Trigonal Ta4Ti2C3 from first principles

Ta4Ti2C3 was modelled from Ta4Nb2C3 (P31m; itself made from Ta2C by substitution) by replacing Nb by Ti.

Structure relaxed by r2SCAN in our DFT code. Relaxed separately: the hybrid HSE06 (our DFT code), PBEsol (our DFT code) and the machine-learned potential SevenNet-l3i5.

Computing times, on virtual CPUs of a shared AMD EPYC server
Method | k-points | One run
r2SCAN (our DFT code) | 7×7×6 | 65 s on 1 CPU
r2SCAN (VASP) | 7×7×6 | not given
PBEsol (our DFT code) | 7×7×6 | 29 s on 1 CPU
r2SCAN+SOC (our DFT code) | 7×7×6 | 1.9 min on 1 CPU
TM (VASP) | 7×7×6 | not given
HSE06 (our DFT code) | 7×7×6 | 1.8 min on 4 CPUs
SevenNet-l3i5 | n/a | under 1 s on 1 CPU
PBEsol+DMFT (w2dynamics) | 8×8×8 | not given
One run is the wall time to compute the 9-atom cell from scratch, at fixed geometry with those k-points, plus any analysis of its bands, orbitals and charges, which differs between methods. DMFT's k-points and times are for primitive cells, which can have fewer atoms, and one run covers its bands and all the iterations of its loop.

The formation energy's elemental references include diamond-cubic C. HSE06 tends to make a metal's bands too wide and its moments too large, so a GGA is often nearer to measurement. The density of states is a broadened average over interpolated bands, and can be 20% or more from the value at the Fermi level itself.

Trigonal, P31m (No. 157), with a = 5.347 Å, c = 4.921 Å
C 3c (0, 0.6679, 0.003)
Ti 2b (1/3, 2/3, 0.248)
Ta 3c (0, 0.3357, 0.747), 1a (0, 0, 0.254)

Formation energy (eV/atom): r2SCAN gives −0.736, HSE06 gives −0.771, PBEsol gives −0.661, SevenNet-l3i5 gives −0.661
Volume per atom (Å³): r2SCAN gives 13.54, HSE06 gives 13.45, PBEsol gives 13.29, SevenNet-l3i5 gives 13.80
Density of states at E_F (states/eV per atom): r2SCAN gives 0.73, HSE06 gives 0.53, PBEsol gives 0.81
Highest phonon at Γ (cm⁻¹): HSE06 gives 704, PBEsol gives 693, SevenNet-l3i5 gives 665

It has no band gap in r2SCAN, and the states at the Fermi level are mainly Ta d and Ti d. It has none in HSE06 either. Dynamical mean-field theory (PBEsol+DMFT in w2dynamics; U = 3.7 eV and J = 0.57 eV on Ti d) describes the paramagnet at 600 K. Such results depend on U and J. The paramagnet is a Fermi liquid. It has a mass enhancement of 1.0 and no large unscreened d moment.

At 0 K, PBEsol finds it unstable against strain, though HSE06 finds no imaginary vibration at the zone centre.